Relaxed structures: Sc2GaAl

In Sc2GaAl, a fraction x of the Sc atoms was replaced by Hf. Every composition used one cell of 8 atoms with 4 of these sites, and the atoms and the lattice relaxed.

Hf2GaAl (Cmmm), relaxed in PBE (GPAW):
{"group": "Cmmm", "cell": {"a": 6.035, "b": 8.235, "c": 3.017}, "sites": [["Al", "2b", 0, 0.5, 0], ["Ga", "2a", 0, 0, 0], ["Hf", "4f", 0.25, 0.25, 0.5]]}
